Relaxed structures: Fe4GeSi3

In Fe4GeSi3, every Fe atom was replaced by Ru or Os. Each began in the structure of Fe4GeSi3, and the atoms and the lattice relaxed within its symmetry.

Os4GeSi3 (R3), relaxed in PBEsol (GPAW):
{"group": "R3", "cell": {"a": 6.728, "c": 8.353}, "sites": [["Ge", "3a", 0, 0, 0.662], ["Os", "3a", 0, 0, 0.3721], ["Os", "9b", 0.0014, 0.7496, 0.8769], ["Si", "9b", 0.0523, 0.2741, 0.1117]]}

Ru4GeSi3 (R3), held on the lattice of Fe4GeSi3, relaxed in PBEsol (GPAW):
{"group": "R3", "cell": {"a": 6.299, "c": 7.781}, "sites": [["Ge", "3a", 0, 0, 0.6563], ["Ru", "3a", 0, 0, 0.3558], ["Ru", "9b", 0.0935, 0.6871, 0.5486], ["Si", "9b", 0.0439, 0.2696, 0.1141]]}
